Relaxed structures: CuS2

Films of CuS2 with (001) faces were cut to different thicknesses. Each has the bulk's composition, and bare surfaces. The in-plane lattice was held at the bulk's, and all atoms relaxed.

The (001) surface of CuS2 (Pa-3), 5.8 Å film, relaxed in PBE (VASP):
12
Lattice="5.8194 0 0 0 5.8194 0 0 0 17.0843" pbc="T T F"
S 5.169 2.25 6.469
S 3.56 5.16 6.469
Cu 5.707 0.037 7.247
Cu 3.022 2.946 7.247
S 2.296 0.623 7.462
S 0.614 3.533 7.462
S 5.206 0.623 9.622
S 3.524 3.533 9.622
Cu 2.797 0.037 9.837
Cu 0.113 2.946 9.837
S 2.259 2.25 10.615
S 0.651 5.16 10.615

The (001) surface of CuS2 (Pa-3), 8.7 Å film, relaxed in PBE (VASP):
18
Lattice="5.8194 0 0 0 5.8194 0 0 0 19.9909" pbc="T T F"
S 5.191 2.223 6.454
S 3.539 5.133 6.454
Cu 5.711 0.003 7.211
Cu 3.018 2.913 7.211
S 2.319 0.554 7.529
S 0.591 3.464 7.529
S 5.199 0.617 9.47
S 3.53 3.526 9.47
Cu 2.91 0 9.995
Cu 0 2.91 9.995
S 2.289 2.293 10.521
S 0.62 5.203 10.521
S 5.229 2.355 12.462
S 3.5 5.265 12.462
Cu 2.801 2.907 12.78
Cu 0.109 5.816 12.78
S 2.281 0.687 13.536
S 0.629 3.597 13.536

The (001) surface of CuS2 (Pa-3), 11.6 Å film, relaxed in PBE (VASP):
24
Lattice="5.8194 0 0 0 5.8194 0 0 0 22.8976" pbc="T T F"
S 5.183 2.217 6.469
S 3.546 5.127 6.469
Cu 3.007 2.899 7.218
Cu 5.722 5.809 7.218
S 2.315 0.552 7.533
S 0.595 3.462 7.533
S 5.216 0.65 9.456
S 3.513 3.56 9.456
Cu 2.894 0.043 9.98
Cu 0.016 2.953 9.98
S 2.319 2.368 10.593
S 0.591 5.278 10.593
S 5.229 2.368 12.304
S 3.5 5.278 12.304
Cu 5.804 0.043 12.918
Cu 2.925 2.953 12.918
S 2.307 0.65 13.442
S 0.603 3.56 13.442
S 5.225 0.552 15.365
S 3.504 3.462 15.365
Cu 0.097 2.899 15.679
Cu 2.813 5.809 15.679
S 2.273 2.217 16.428
S 0.637 5.127 16.428
